Si5Ge2CSn2 (Cm)

This crystal was built from Si5Ge3Sn2 (Cm; itself made from Si by substitution) by replacing 33.3% of the Ge by C in an ordered pattern.

How was it computed?
We optimised the atoms and lattice with plane-wave r2SCAN in VASP, keeping the symmetry. For comparison we relaxed it with PBEsol (VASP) and the machine-learned potential MACE-MPA-0.

Computing times, on virtual CPUs of a shared Intel Xeon server
Method | k-points | One run
r2SCAN (VASP) | 8×8×8 | not given
r2SCAN (GPAW) | 8×8×8 | 14 min on 8 CPUs
PBEsol (VASP) | 8×8×8 | not given
rSCAN (VASP) | 8×8×8 | not given
MACE-MPA-0 | n/a | under 1 s on 1 CPU
One run is the wall time to compute the 10-atom cell from scratch, at fixed geometry with those k-points, plus any analysis of its bands, orbitals and charges, which differs between methods.

The formation energy's elemental references include diamond-cubic C.

Where are the atoms?
The crystal is monoclinic (Cm). Its primitive cell in JSON:
{"lattice_angstrom": [[0.0, -3.8979, 0.0], [-3.1051, 1.949, -5.5591], [6.3875, 1.949, -5.648]], "species": ["Si", "Si", "Si", "Si", "Si", "C", "Ge", "Ge", "Sn", "Sn"], "fractional": [[0.5914, 0.5675, 0.6153], [0.9741, 0.4522, 0.496], [0.3807, 0.9337, 0.8277], [0.7961, 0.923, 0.6693], [0.4055, 0.7212, 0.0897], [0.8197, 0.1545, 0.485], [0.2159, 0.3597, 0.0722], [0.9916, 0.7313, 0.2518], [0.2253, 0.0985, 0.3522], [0.5997, 0.3083, 0.891]]}

What does the calculation predict?
Method | Band gap (eV) | Formation energy (eV/atom) | Volume per atom (Å³) | Bulk modulus (GPa)
r2SCAN | 0.02 | 0.185 | 20.68 | n/a
PBEsol | 0.00 | 0.178 | 20.52 | n/a
MACE-MPA-0 | n/a | 0.185 | 21.22 | 68

The tight-binding model GFN1-xTB disagrees on the bulk modulus, giving 88 GPa.

What is known of its stability?
At 0 K, MACE-MPA-0 finds no imaginary vibration in a supercell of 40 atoms. In r2SCAN it is unstable against its elements.